Relaxed structures: BaV3O8

In BaV3O8, one O atom in 24 (3-fold site) was replaced by N or Cl. All runs used one cell of 36 atoms, in which the atoms and the lattice relaxed.

BaV3O8 (R-3), spin-polarized, relaxed in PBEsol:
{"group": "R-3", "cell": {"a": 5.006, "c": 21.582}, "sites": [["Ba", "3a", 0, 0, 0], ["O", "6c", 0, 0, 0.3156], ["O", "18f", 0.0163, 0.3166, 0.4483], ["V", "3b", 0, 0, 0.5], ["V", "6c", 0, 0, 0.2386]]}

N substituting for O (3-fold site) in BaV3O8 (R-3), 1 in 24, spin-polarized, relaxed in PBEsol:
36
Lattice="2.4942 -1.4165 -7.1935 -0.0334 -8.7007 0.0287 -7.5005 4.3216 -0.0205" pbc="T T T"
Ba -0.053 -5.809 -7.086
O -2.563 -4.254 -6.818
O -4.964 0.009 -6.817
O -0.04 0.007 -6.814
V -2.506 -4.328 -5.155
V -4.981 0.009 -5.158
V -0.018 0.023 -5.15
O -1.754 -5.769 -4.81
O 0.916 -7.304 -4.718
O -4.218 -4.218 -4.66
O 0.858 -4.169 -4.708
O -1.531 -2.946 -4.699
O -4.321 -1.531 -4.717
O 0.712 -1.486 -4.715
O -1.674 0.179 -4.682
O -4.009 1.392 -4.719
V -5.015 -2.941 -3.631
V -0.006 -2.868 -3.611
V -2.618 1.277 -3.44
O -1.015 -7.145 -2.5
O -3.352 -5.923 -2.515
O -5.779 -4.296 -2.466
O -0.697 -4.264 -2.498
O -5.861 -1.635 -2.514
O -0.845 -1.597 -2.469
N -3.244 0.067 -2.46
O -5.974 1.549 -2.505
O -3.476 -2.884 -2.443
V -0.032 -5.788 -2.062
V -5.029 -5.786 -2.046
V -2.508 -1.54 -2.001
O -5.017 -5.798 -0.387
O -0.046 -5.795 -0.398
O -2.487 -1.5 -0.347
Ba -0.027 -8.682 0
Ba -5.038 -0.03 -0.008

N substituting for O (3-fold site) in BaV3O8 (R-3), 1 in 24, spin-polarized, relaxed in r2SCAN:
36
Lattice="2.5078 -1.4133 -7.2534 -0.0418 -8.7653 0.0426 -7.5453 4.3466 -0.0288" pbc="T T T"
Ba -0.037 -5.842 -7.164
Ba -2.571 -1.433 -7.239
O -5.002 0.015 -6.869
O -0.058 0.022 -6.857
O -2.563 -4.267 -6.836
V -2.516 -4.353 -5.182
V -5.016 0.001 -5.21
V -0.023 0.036 -5.194
O 0.913 -7.364 -4.759
O -1.791 -5.799 -4.846
O -4.326 -1.522 -4.778
O 0.702 -1.469 -4.763
O -4.039 1.383 -4.752
O -4.226 -4.216 -4.683
O 0.879 -4.215 -4.743
O -1.51 -2.984 -4.7
O -1.68 0.191 -4.709
V -5.054 -2.951 -3.665
V -0.005 -2.89 -3.631
V -2.646 1.279 -3.475
O -5.906 -1.671 -2.561
O -6.032 1.57 -2.557
O -1.042 -7.177 -2.525
O -3.411 -5.975 -2.54
O -5.806 -4.343 -2.482
O -0.701 -4.317 -2.482
O -3.481 -2.873 -2.464
O -0.868 -1.596 -2.463
N -3.255 0.082 -2.499
V -5.079 -5.828 -2.061
V -0.039 -5.841 -2.079
V -2.52 -1.54 -2.009
O -0.037 -5.87 -0.418
O -5.073 -5.849 -0.407
O -2.521 -1.488 -0.357
Ba -0.015 0.005 -0.006

N substituting for O (3-fold site) in BaV3O8 (R-3), 1 in 24, spin-polarized, relaxed in HSEsol:
36
Lattice="2.4825 -1.3975 -7.193 -0.0392 -8.6846 0.0465 -7.472 4.3085 -0.0316" pbc="T T T"
Ba -2.558 -1.413 -7.179
Ba -0.034 -5.797 -7.083
O -2.536 -4.21 -6.769
O -4.95 0.018 -6.807
O -0.066 0.021 -6.792
V -4.963 0.005 -5.169
V -0.028 0.033 -5.15
V -2.488 -4.306 -5.137
O -1.771 -5.734 -4.818
O 0.904 -7.301 -4.719
O 0.877 -4.172 -4.708
O -1.49 -2.954 -4.651
O -4.287 -1.503 -4.743
O 0.69 -1.45 -4.721
O -1.661 0.191 -4.665
O -3.998 1.366 -4.716
O -4.18 -4.169 -4.638
V -5.008 -2.924 -3.641
V -0.002 -2.869 -3.603
V -2.623 1.264 -3.439
O -1.033 -7.106 -2.502
O -3.382 -5.92 -2.523
O -5.745 -4.301 -2.46
O -0.682 -4.283 -2.463
O -5.852 -1.659 -2.542
N -3.224 0.093 -2.484
O -5.972 1.564 -2.544
O -3.445 -2.832 -2.445
O -0.863 -1.587 -2.43
V -0.037 -5.79 -2.059
V -5.029 -5.771 -2.045
V -2.493 -1.527 -1.99
O -5.023 -5.792 -0.412
O -0.037 -5.817 -0.419
O -2.5 -1.464 -0.363
Ba -0.012 0.002 -0.005

N substituting for O (3-fold site) in BaV3O8 (R-3), 1 in 24, spin-polarized, relaxed in HSE06:
36
Lattice="2.4946 -1.3938 -7.4297 -0.0422 -8.7991 0.0734 -7.5525 4.363 -0.0605" pbc="T T T"
Ba -0.049 -5.885 -7.249
O -4.981 0.044 -6.982
O -2.607 -4.159 -6.946
O -0.103 0.024 -6.95
V -2.519 -4.31 -5.312
V -5.014 0.008 -5.332
V -0.043 0.032 -5.296
O -1.802 -5.749 -5.052
O -4.381 -1.516 -4.895
O 0.667 -1.453 -4.855
O 0.91 -7.426 -4.839
O -4.211 -4.188 -4.752
O 0.904 -4.188 -4.841
O -1.491 -2.992 -4.771
O -1.668 0.216 -4.768
O -4.025 1.338 -4.83
V -5.076 -2.962 -3.774
V -0.004 -2.9 -3.72
V -2.664 1.252 -3.531
O -5.954 -1.704 -2.663
O -6.05 1.629 -2.677
O -1.072 -7.159 -2.597
O -3.445 -6.023 -2.628
O -5.788 -4.357 -2.569
O -0.658 -4.337 -2.578
O -3.508 -2.822 -2.551
N -3.238 0.086 -2.553
O -0.891 -1.631 -2.518
V -0.054 -5.857 -2.138
V -5.089 -5.833 -2.137
V -2.519 -1.558 -2.059
O -0.07 -5.876 -0.488
O -5.086 -5.845 -0.491
O -2.519 -1.507 -0.422
Ba -5.109 0 -0.04
Ba -0.022 -0.016 -0.025

Cl substituting for O (3-fold site) in BaV3O8 (R-3), 1 in 24, spin-polarized, relaxed in PBEsol:
36
Lattice="2.5358 -1.3568 -7.4465 0.0033 -8.8476 0.1409 -7.525 4.4274 -0.0435" pbc="T T T"
Ba 0.083 -5.968 -7.209
Ba -2.604 -1.373 -7.091
O -2.573 -4.199 -6.966
O 0.023 -0.001 -6.987
O -4.893 0.001 -6.926
V -2.5 -4.267 -5.309
V 0.012 0.042 -5.312
V -4.993 0.08 -5.267
O -1.697 -5.836 -4.995
O -1.66 0.259 -4.875
O 0.989 -7.418 -4.789
O -4.151 -4.156 -4.835
O 0.858 -4.187 -4.84
O -1.571 -2.911 -4.836
O 0.657 -1.463 -4.825
O -3.977 1.437 -4.839
O -4.333 -1.431 -4.733
V -2.382 -7.029 -3.841
V -5.032 -2.909 -3.68
V 0.039 -2.897 -3.696
O -5.966 1.749 -2.707
O -0.981 -7.164 -2.6
O -3.32 -5.908 -2.632
O -0.61 -4.296 -2.556
O -5.761 -4.287 -2.527
O -3.439 -2.977 -2.499
O -5.872 -1.632 -2.543
O -0.863 -1.633 -2.517
Cl -3.459 0.182 -2.229
V -4.97 -5.755 -2.085
V 0.006 -5.83 -2.072
V -2.456 -1.736 -1.923
O -0.06 -5.892 -0.394
O -4.958 -5.755 -0.411
O -2.345 -1.821 -0.286
Ba 0.045 -8.746 -0.012

Cl substituting for O (3-fold site) in BaV3O8 (R-3), 1 in 24, spin-polarized, relaxed in r2SCAN:
36
Lattice="2.5566 -1.3667 -7.49 -0.0152 -8.9335 0.1393 -7.5652 4.4547 -0.0355" pbc="T T T"
Ba 0.033 -6.012 -7.24
Ba -2.62 -1.395 -7.121
O -2.527 -4.263 -6.977
O 0.056 -0.021 -7.038
O -4.903 0.082 -6.97
V 0.041 0.036 -5.369
V -2.502 -4.321 -5.32
V -5.019 0.079 -5.312
O -1.766 -5.895 -4.98
O 0.971 -7.496 -4.852
O -4.144 -4.221 -4.872
O 0.877 -4.247 -4.884
O 0.69 -1.485 -4.886
O -1.62 0.273 -4.946
O -1.547 -2.984 -4.805
O -4.339 -1.41 -4.841
O -3.993 1.446 -4.835
V -2.437 -7.152 -3.824
V -5.074 -2.942 -3.708
V 0.08 -2.917 -3.716
O -6.041 1.731 -2.72
O -1.055 -7.216 -2.626
O -3.393 -5.912 -2.624
O -0.622 -4.35 -2.571
O -5.967 -1.666 -2.554
O -0.881 -1.639 -2.555
O -5.801 -4.395 -2.507
O -3.46 -2.968 -2.502
Cl -3.504 0.169 -2.255
V -0.025 -5.882 -2.081
V -5.02 -5.832 -2.075
V -2.458 -1.747 -1.944
O -5.019 -5.866 -0.406
O -0.086 -5.924 -0.412
O -2.351 -1.815 -0.308
Ba -7.522 -4.452 0.059

Cl substituting for O (3-fold site) in BaV3O8 (R-3), 1 in 24, spin-polarized, relaxed in HSEsol:
36
Lattice="2.536 -1.3343 -7.4453 -0.0054 -8.8533 0.1657 -7.5053 4.4229 -0.0491" pbc="T T T"
Ba 0.034 -5.943 -7.146
Ba -2.61 -1.403 -7.061
O 0.046 -0.016 -6.998
O -2.481 -4.22 -6.912
O -4.833 0.104 -6.906
V 0.025 0.05 -5.352
V -2.479 -4.288 -5.273
V -4.972 0.098 -5.276
O -1.753 -5.84 -4.927
O -4.107 -4.197 -4.871
O 0.879 -4.185 -4.862
O -1.624 0.289 -4.935
O 0.938 -7.426 -4.812
O -1.537 -2.968 -4.755
O -4.312 -1.382 -4.815
O 0.658 -1.45 -4.848
O -3.968 1.44 -4.769
V -2.405 -7.093 -3.773
V -5.021 -2.901 -3.684
V 0.087 -2.866 -3.693
O -5.986 1.739 -2.735
O -1.043 -7.13 -2.596
O -3.36 -5.842 -2.587
O -0.601 -4.294 -2.554
O -5.728 -4.333 -2.481
O -3.41 -2.909 -2.487
O -5.93 -1.606 -2.518
O -0.865 -1.606 -2.543
Cl -3.465 0.179 -2.215
V -4.965 -5.759 -2.056
V -0.022 -5.801 -2.056
V -2.418 -1.723 -1.92
O -0.092 -5.854 -0.402
O -4.971 -5.781 -0.412
O -2.305 -1.816 -0.309
Ba -7.437 -4.341 0.041

Cl substituting for O (3-fold site) in BaV3O8 (R-3), 1 in 24, spin-polarized, relaxed in HSE06:
36
Lattice="2.5623 -1.2831 -7.7969 -0.0269 -9.0445 0.2607 -7.5741 4.5 -0.0926" pbc="T T T"
Ba 0.03 -6.029 -7.312
Ba -2.623 -1.44 -7.281
O 0.14 -0.026 -7.245
O -2.599 -4.23 -7.126
O -4.794 0.105 -7.089
V 0.05 0.084 -5.594
V -2.551 -4.344 -5.466
V -5.004 0.11 -5.464
O -1.606 0.39 -5.228
O -1.843 -5.926 -5.128
O -4.155 -4.235 -5.006
O 0.912 -4.18 -5.039
O -4.409 -1.397 -4.985
O 0.56 -1.419 -4.981
O 0.943 -7.574 -4.946
O -1.575 -3.062 -4.937
O -3.967 1.399 -4.853
V -2.421 -7.184 -3.931
V -5.105 -2.933 -3.841
V 0.09 -2.866 -3.824
O -6.057 1.858 -2.937
O -1.063 -7.202 -2.727
O -3.408 -5.953 -2.709
O -0.588 -4.341 -2.714
O -3.5 -2.881 -2.675
O -0.927 -1.659 -2.652
O -6.05 -1.645 -2.65
O -5.769 -4.405 -2.603
V -5.002 -5.838 -2.16
V -0.064 -5.845 -2.166
Cl -3.437 0.179 -2.123
V -2.469 -1.805 -1.976
O -0.166 -5.914 -0.493
O -5.001 -5.819 -0.513
O -2.348 -2.103 -0.385
Ba -7.453 -4.205 -0.245
